Relaxed structures: WSTe

Biaxial strain was applied to WSTe in the (0001) plane. Positive strain is tensile. Indices refer to the conventional cell of the ordered crystal (R3m). The atoms and the rest of the lattice relaxed, so that the only stress is the imposed one.

WSTe (R3m), relaxed in optB88-vdW (CP2K):
{"group": "R3m", "cell": {"a": 3.399, "c": 20.044}, "sites": [["S", "3a", 0, 0, 0.585], ["Te", "3a", 0, 0, 0.7546], ["W", "3a", 0, 0, 0.9917]]}

WSTe (R3m), -0.5% biaxial strain in the (0001) plane, relaxed in PBE+D3(BJ) (VASP):
{"group": "R3m", "cell": {"a": 3.31, "c": 19.368}, "sites": [["S", "3a", 0, 0, 0.5816], ["Te", "3a", 0, 0, 0.758], ["W", "3a", 0, 0, 0.9917]]}

WSTe (R3m), -0.5% biaxial strain in the (0001) plane, relaxed in r2SCAN+rVV10 (VASP):
{"group": "R3m", "cell": {"a": 3.331, "c": 20.029}, "sites": [["S", "3a", 0, 0, 0.5851], ["Te", "3a", 0, 0, 0.7539], ["W", "3a", 0, 0, 0.9922]]}

WSTe (R3m), -0.5% biaxial strain in the (0001) plane, relaxed in optB88-vdW (CP2K):
{"group": "R3m", "cell": {"a": 3.382, "c": 20.107}, "sites": [["S", "3a", 0, 0, 0.5849], ["Te", "3a", 0, 0, 0.7547], ["W", "3a", 0, 0, 0.9917]]}

WSTe (R3m), +0.5% biaxial strain in the (0001) plane, relaxed in PBE+D3(BJ) (VASP):
{"group": "R3m", "cell": {"a": 3.343, "c": 19.257}, "sites": [["S", "3a", 0, 0, 0.5817], ["Te", "3a", 0, 0, 0.7579], ["W", "3a", 0, 0, 0.9917]]}

WSTe (R3m), +0.5% biaxial strain in the (0001) plane, relaxed in r2SCAN+rVV10 (VASP):
{"group": "R3m", "cell": {"a": 3.365, "c": 19.903}, "sites": [["S", "3a", 0, 0, 0.5853], ["Te", "3a", 0, 0, 0.7538], ["W", "3a", 0, 0, 0.9922]]}

WSTe (R3m), +0.5% biaxial strain in the (0001) plane, relaxed in optB88-vdW (CP2K):
{"group": "R3m", "cell": {"a": 3.416, "c": 19.982}, "sites": [["S", "3a", 0, 0, 0.5851], ["Te", "3a", 0, 0, 0.7546], ["W", "3a", 0, 0, 0.9917]]}

WSTe (R3m), +1% biaxial strain in the (0001) plane, relaxed in PBE+D3(BJ) (VASP):
{"group": "R3m", "cell": {"a": 3.36, "c": 19.198}, "sites": [["S", "3a", 0, 0, 0.5818], ["Te", "3a", 0, 0, 0.7578], ["W", "3a", 0, 0, 0.9917]]}

WSTe (R3m), +1% biaxial strain in the (0001) plane, relaxed in r2SCAN+rVV10 (VASP):
{"group": "R3m", "cell": {"a": 3.381, "c": 19.843}, "sites": [["S", "3a", 0, 0, 0.4147], ["Te", "3a", 0, 0, 0.2462], ["W", "3a", 0, 0, 0.0078]]}

WSTe (R3m), +1% biaxial strain in the (0001) plane, relaxed in optB88-vdW (CP2K):
{"group": "R3m", "cell": {"a": 3.433, "c": 19.921}, "sites": [["S", "3a", 0, 0, 0.5851], ["Te", "3a", 0, 0, 0.7545], ["W", "3a", 0, 0, 0.9917]]}

WSTe (R3m), +1% biaxial strain in the (0001) plane, other dimensions held, relaxed in PBE+D3(BJ) (VASP):
{"group": "R3m", "cell": {"a": 3.36, "c": 19.312}, "sites": [["S", "3a", 0, 0, 0.5822], ["Te", "3a", 0, 0, 0.7573], ["W", "3a", 0, 0, 0.9917]]}

WSTe (R3m), +1% biaxial strain in the (0001) plane, other dimensions held, relaxed in r2SCAN+rVV10 (VASP):
{"group": "R3m", "cell": {"a": 3.381, "c": 19.966}, "sites": [["S", "3a", 0, 0, 0.4142], ["Te", "3a", 0, 0, 0.2467], ["W", "3a", 0, 0, 0.0077]]}

WSTe (R3m), +1% biaxial strain in the (0001) plane, other dimensions held, relaxed in optB88-vdW (CP2K):
{"group": "R3m", "cell": {"a": 3.433, "c": 20.046}, "sites": [["S", "3a", 0, 0, 0.5856], ["Te", "3a", 0, 0, 0.754], ["W", "3a", 0, 0, 0.9917]]}
